Relaxed structures: EuSiSb2

In EuSiSb2, every Eu atom was replaced by Sr or Ba. Each began in the structure of EuSiSb2, and the atoms and the lattice relaxed within its symmetry.

BaSiSb2 (P3m1), held on the lattice of EuSiSb2, relaxed in PBEsol (VASP):
{"group": "P3m1", "cell": {"a": 3.941, "c": 9.208}, "sites": [["Ba", "1b", "1/3", "2/3", 0.5424], ["Sb", "1a", 0, 0, 0.2889], ["Sb", "1b", "1/3", "2/3", 0.8953], ["Si", "1a", 0, 0, 0.0234]]}
